As2Te2Se (Immm)

This crystal was derived from Bi2S2Se (Immm) by replacing S by Te, then replacing Bi by As.

How was it computed?
Our DFT code relaxed the cell in r2SCAN, with our DFT code's soft PAW datasets, plane waves to 500 eV, Gaussian smearing of 0.1 eV. A copy was also relaxed with PBEsol (our DFT code), the machine-learned potential MACE-MPA-0 and the hybrid HISS (our DFT code).

Computing times, on virtual CPUs of a shared AMD EPYC server
Method | k-points | One run
r2SCAN (our DFT code) | 11×11×11 | 1.8 min on 1 CPU
PBEsol (our DFT code) | 11×11×11 | 76 s on 1 CPU
TASK (VASP) | 11×11×11 | not given
r2SCAN+SOC (our DFT code) | 11×11×11 | 98 s on 4 CPUs
HISS (our DFT code) | 10×10×10 | 55 s on 16 CPUs
HSE06 (VASP) | 6×6×6 | not given
MACE-MPA-0 | n/a | under 1 s on 1 CPU
One run is the wall time to compute the 5-atom cell from scratch, at fixed geometry with those k-points, plus any analysis of its bands, orbitals and charges, which differs between methods.

A machine-learned potential finds that this structure, once disturbed, distorts and gains at least 25 meV per atom. HISS tends to make a metal's bands too wide and its moments too large, so a GGA is often nearer to measurement. HISS is a doubly range-separated hybrid on PBE, with exact exchange only at middle range. The density of states is a broadened average over interpolated bands, and can be 20% or more from the value at the Fermi level itself.

Where are the atoms?
Orthorhombic, Immm (No. 71), with a = 3.900 Å, b = 5.814 Å, c = 11.732 Å
Te 4j (0, 1/2, 0.1613)
Se 2b (1/2, 0, 0)
As 4i (0, 0, 0.1657)

What is known of its stability?
At 0 K, r2SCAN finds it unstable, with imaginary vibration at the zone centre (down to 112i cm⁻¹). In r2SCAN it is unstable against its elements.

What does the calculation predict?
Property | Method and value
Formation energy (eV/atom) | r2SCAN gives 0.063, PBEsol gives 0.016, MACE-MPA-0 gives 0.000
Volume per atom (Å³) | r2SCAN gives 26.60, PBEsol gives 25.52, MACE-MPA-0 gives 27.05, HISS gives 25.85
Bulk modulus (GPa) | PBEsol gives 50, MACE-MPA-0 gives 39
Density of states at E_F (states/eV per atom) | r2SCAN gives 0.44, PBEsol gives 0.44, HISS gives 0.31
Shear modulus (GPa) | PBEsol gives 20, MACE-MPA-0 gives 19
Debye temperature from elasticity (K) | PBEsol gives 202, MACE-MPA-0 gives 197

It has no band gap in r2SCAN, and the states at the Fermi level are mainly Te p and Se p. It has none in HISS either.